Relaxed structures: AgFeZr2F11

In AgFeZr2F11, one Zr atom in 4 was replaced by Sc, Lu or Hf. All runs used one cell of 30 atoms, in which the atoms and the lattice relaxed.

AgFeZr2F11 (C2/m), spin-polarized, relaxed in r2SCAN+rVV10:
{"group": "C2/m", "cell": {"a": 9.277, "b": 6.859, "c": 7.779, "beta": 116.94}, "sites": [["Ag", "2a", 0, 0, 0], ["F", "2d", 0, 0.5, 0.5], ["F", "4g", 0, 0.3336, 0], ["F", "4i", 0.2201, 0.5, 0.8938], ["F", "4i", 0.2394, 0, 0.6601], ["F", "8j", 0.0319, 0.2122, 0.3212], ["Fe", "2c", 0, 0, 0.5], ["Zr", "4i", 0.015, 0.5, 0.2414]]}

Sc substituting for Zr in AgFeZr2F11 (C2/m), 1 in 4, spin-polarized, relaxed in r2SCAN:
30
Lattice="0 -6.8705 0 -1.1666 3.4353 -6.893 9.0756 0 0.1345" pbc="T T T"
F 0.826 -3.435 -5.677
F 5.276 0 -5.61
Zr 7.189 0 -5.218
Zr 2.686 -3.435 -5.126
F 7.021 -2 -4.634
F 2.482 -1.411 -4.638
F 0.008 0 -4.578
F 2.482 1.411 -4.638
F 7.021 2 -4.634
F 4.635 -3.435 -4.474
Fe 6.313 -3.435 -3.411
Fe 1.666 0 -3.447
F 2.19 -3.435 -3.161
F 6.62 0 -3.16
F 7.942 -3.435 -2.416
F 3.413 0 -2.398
F 0.906 -5.457 -2.306
F 0.906 -1.414 -2.306
F 5.429 -4.876 -2.178
F 5.429 -1.995 -2.178
Sc 0.737 -3.435 -1.68
Zr 5.296 0 -1.593
F 2.19 -3.435 -0.451
F 6.836 0 -0.421
Ag 0.15 0 -0.265
Ag 4.474 -3.435 -0.11
F 4.431 -5.731 0.033
F 8.843 -4.592 0.005
F 8.843 -2.279 0.005
F 4.431 -1.14 0.033

Sc substituting for Zr in AgFeZr2F11 (C2/m), 1 in 4, spin-polarized, relaxed in PBEsol:
30
Lattice="0 -6.838 0 -1.1615 3.419 -6.9126 9.1026 0 0.1236" pbc="T T T"
F 0.886 -3.419 -5.818
F 5.337 0 -5.716
Zr 2.7 -3.419 -5.152
Zr 7.218 0 -5.226
F 2.496 -1.398 -4.661
F 2.496 1.398 -4.661
F 7.033 -1.996 -4.645
F 0.007 0 -4.573
F 7.033 1.996 -4.645
F 4.628 -3.419 -4.446
Fe 6.331 -3.419 -3.409
Fe 1.674 0 -3.444
F 2.068 -3.419 -3.237
F 6.575 0 -3.207
F 7.956 -3.419 -2.415
F 3.435 0 -2.409
F 0.906 -5.453 -2.275
F 0.906 -1.385 -2.275
F 5.453 -4.847 -2.168
F 5.453 -1.991 -2.168
Sc 0.731 -3.419 -1.67
Zr 5.308 0 -1.598
F 2.239 -3.419 -0.529
F 6.879 0 -0.477
Ag 0.134 0 -0.263
Ag 4.483 -3.419 -0.09
F 4.481 -5.701 0.042
F 8.914 -4.571 0.029
F 8.914 -2.267 0.029
F 4.481 -1.137 0.042

Sc substituting for Zr in AgFeZr2F11 (C2/m), 1 in 4, spin-polarized, relaxed in r2SCAN+rVV10:
30
Lattice="0 -6.8437 0 -1.1624 3.4218 -6.8572 8.9744 0 0.1454" pbc="T T T"
F 0.749 -3.422 -5.54
F 5.165 0 -5.476
Zr 7.099 0 -5.191
Zr 2.642 -3.422 -5.098
F 6.958 -1.995 -4.611
F 2.465 -1.403 -4.616
F 0.02 0 -4.588
F 2.465 1.403 -4.616
F 6.958 1.995 -4.611
F 4.597 -3.422 -4.493
Fe 6.242 -3.422 -3.402
Fe 1.646 0 -3.438
F 2.242 -3.422 -3.105
F 6.621 0 -3.103
F 7.854 -3.422 -2.396
F 3.366 0 -2.378
F 0.885 -5.43 -2.305
F 0.885 -1.414 -2.305
F 5.356 -4.856 -2.18
F 5.356 -1.988 -2.18
Sc 0.738 -3.422 -1.678
Zr 5.246 0 -1.586
F 2.15 -3.422 -0.397
F 6.747 0 -0.365
Ag 0.169 0 -0.267
Ag 4.446 -3.422 -0.118
F 4.342 -5.705 0.018
F 8.702 -4.578 -0.011
F 8.702 -2.266 -0.011
F 4.342 -1.138 0.018

Lu substituting for Zr in AgFeZr2F11 (C2/m), 1 in 4, spin-polarized, relaxed in r2SCAN:
30
Lattice="0 -6.9098 0 -1.1489 3.4549 -6.9258 9.1569 0 0.0981" pbc="T T T"
F 0.861 -3.455 -5.726
F 5.36 0 -5.649
Zr 2.734 -3.455 -5.208
Zr 7.267 0 -5.22
F 2.515 -1.431 -4.71
F 2.515 1.431 -4.71
F 4.69 -3.455 -4.572
F 7.077 -2.002 -4.638
F 0.02 0 -4.591
F 7.077 2.002 -4.638
Fe 6.328 -3.455 -3.456
Fe 1.725 0 -3.533
F 2.313 -3.455 -3.224
F 6.7 0 -3.169
F 3.467 0 -2.48
F 0.949 -5.538 -2.35
F 7.906 -3.455 -2.399
F 0.949 -1.371 -2.35
F 5.442 -4.92 -2.239
F 5.442 -1.989 -2.239
Lu 0.773 -3.455 -1.688
Zr 5.333 0 -1.634
F 6.882 0 -0.468
F 2.313 -3.455 -0.361
Ag 0.122 0 -0.27
Ag 4.59 -3.455 -0.148
F 4.465 -5.769 -0.012
F 4.465 -1.141 -0.012
F 8.932 -4.629 0.052
F 8.932 -2.281 0.052

Lu substituting for Zr in AgFeZr2F11 (C2/m), 1 in 4, spin-polarized, relaxed in PBEsol:
30
Lattice="0 -6.8766 0 -1.1452 3.4383 -6.9507 9.1826 0 0.0892" pbc="T T T"
F 0.915 -3.438 -5.868
F 5.421 0 -5.764
Zr 2.744 -3.438 -5.237
Zr 7.293 0 -5.231
F 7.081 -1.997 -4.655
F 2.525 -1.417 -4.737
F 2.525 1.417 -4.737
F 7.081 1.997 -4.655
F 0.014 0 -4.585
F 4.68 -3.438 -4.543
Fe 6.343 -3.438 -3.457
Fe 1.731 0 -3.532
F 2.199 -3.438 -3.295
F 6.655 0 -3.218
F 3.488 0 -2.487
F 7.927 -3.438 -2.416
F 0.951 -5.531 -2.32
F 0.951 -1.345 -2.32
F 5.468 -4.89 -2.226
F 5.468 -1.987 -2.226
Lu 0.766 -3.438 -1.677
Zr 5.345 0 -1.637
F 6.927 0 -0.522
F 2.36 -3.438 -0.432
Ag 0.114 0 -0.28
Ag 4.599 -3.438 -0.124
F 4.515 -5.74 0
F 4.515 -1.137 0
F 8.996 -4.609 0.078
F 8.996 -2.268 0.078

Lu substituting for Zr in AgFeZr2F11 (C2/m), 1 in 4, spin-polarized, relaxed in r2SCAN+rVV10:
30
Lattice="0 -6.8814 0 -1.1405 3.4407 -6.8827 9.0598 0 0.1025" pbc="T T T"
F 0.792 -3.441 -5.585
F 5.254 0 -5.521
Zr 2.696 -3.441 -5.178
Zr 7.184 0 -5.193
F 2.506 -1.423 -4.684
F 2.506 1.423 -4.684
F 4.661 -3.441 -4.595
F 7.026 -1.997 -4.612
F 0.035 0 -4.601
F 7.026 1.997 -4.612
Fe 1.707 0 -3.524
Fe 6.263 -3.441 -3.446
F 2.363 -3.441 -3.171
F 6.703 0 -3.115
F 3.417 0 -2.455
F 7.813 -3.441 -2.36
F 0.922 -5.513 -2.35
F 0.922 -1.368 -2.35
F 5.369 -4.9 -2.248
F 5.369 -1.981 -2.248
Lu 0.777 -3.441 -1.686
Zr 5.286 0 -1.631
F 6.794 0 -0.41
F 2.278 -3.441 -0.314
Ag 0.143 0 -0.271
Ag 4.565 -3.441 -0.163
F 4.378 -5.741 -0.031
F 8.803 -4.614 0.031
F 8.803 -2.267 0.031
F 4.378 -1.14 -0.031

Hf substituting for Zr in AgFeZr2F11 (C2/m), 1 in 4, spin-polarized, relaxed in r2SCAN:
30
Lattice="0 -6.8965 0 -1.1258 3.4483 -6.9703 9.2896 0 0.0465" pbc="T T T"
F 3.533 -2.306 -6.93
Ag 3.513 0 -6.94
F 3.533 2.306 -6.93
F 1.112 -3.448 -6.233
F 5.752 0 -6.198
Zr 2.796 -3.448 -5.258
Zr 7.449 0 -5.247
F 7.308 -1.977 -4.703
F 2.664 -1.476 -4.701
F 2.664 1.476 -4.701
F 7.308 1.977 -4.703
F 0.077 0 -4.559
F 4.714 -3.448 -4.523
F 1.663 -3.448 -3.506
Fe 1.756 0 -3.457
F 6.378 0 -3.464
Fe 6.406 -3.448 -3.446
F 8.091 -3.448 -2.353
F 3.44 0 -2.367
F 0.856 -5.419 -2.213
F 5.51 -4.919 -2.189
F 5.51 -1.978 -2.189
F 0.856 -1.478 -2.213
Hf 0.706 -3.448 -1.677
Zr 5.361 0 -1.645
F 2.442 -3.448 -0.808
F 7.083 0 -0.739
F 0.016 -4.585 -0.006
F 0.016 -2.312 -0.006
Ag 0.014 0 -0.023

Hf substituting for Zr in AgFeZr2F11 (C2/m), 1 in 4, spin-polarized, relaxed in PBEsol:
30
Lattice="0 -6.8747 0 -1.1246 3.4373 -6.97 9.2671 0 0.0486" pbc="T T T"
F 3.514 -2.298 -6.935
F 3.514 2.298 -6.935
F 1.088 -3.437 -6.199
F 5.722 0 -6.177
Zr 2.786 -3.437 -5.259
Zr 7.423 0 -5.244
F 7.276 -1.972 -4.707
F 2.643 -1.468 -4.714
F 2.643 1.468 -4.714
F 7.276 1.972 -4.707
F 4.693 -3.437 -4.506
F 0.063 0 -4.539
F 1.705 -3.437 -3.481
Fe 1.753 0 -3.466
F 6.371 0 -3.456
Fe 6.391 -3.437 -3.448
F 8.084 -3.437 -2.376
F 3.443 0 -2.393
F 0.865 -5.406 -2.209
F 5.507 -4.901 -2.183
F 5.507 -1.974 -2.183
F 0.865 -1.469 -2.209
Hf 0.713 -3.437 -1.674
Zr 5.352 0 -1.647
F 2.434 -3.437 -0.782
F 7.066 0 -0.736
F 0.006 -4.573 -0.007
Ag 4.636 -3.437 0.012
F 0.006 -2.302 -0.007
Ag 0.018 0 -0.042

Hf substituting for Zr in AgFeZr2F11 (C2/m), 1 in 4, spin-polarized, relaxed in r2SCAN+rVV10:
30
Lattice="0 -6.8787 0 -1.1603 3.4393 -6.9478 9.0541 0 0.1304" pbc="T T T"
F -0.984 -1.138 -6.867
F -0.984 1.138 -6.867
F 3.546 -2.296 -6.776
F 3.546 2.296 -6.776
Ag 7.837 -3.439 -6.672
Ag 3.288 0 -6.725
F 1.128 -3.439 -6.385
F 5.65 0 -6.333
Zr 2.653 -3.439 -5.173
Zr 7.177 0 -5.125
F 2.567 -1.483 -4.579
F 2.567 1.483 -4.579
F 7.097 -1.96 -4.535
F 0.029 0 -4.511
F 7.097 1.96 -4.535
F 4.56 -3.439 -4.434
F 1.225 -3.439 -3.66
F 5.762 0 -3.61
Fe 1.651 0 -3.354
Fe 6.19 -3.439 -3.294
F 0.777 -5.405 -2.165
F 0.777 -1.474 -2.165
F 3.266 0 -2.198
F 5.314 -4.903 -2.094
F 7.802 -3.439 -2.137
F 5.314 -1.975 -2.094
Hf 0.673 -3.439 -1.648
Zr 5.204 0 -1.576
F 2.564 -3.439 -1.185
F 7.105 0 -1.118
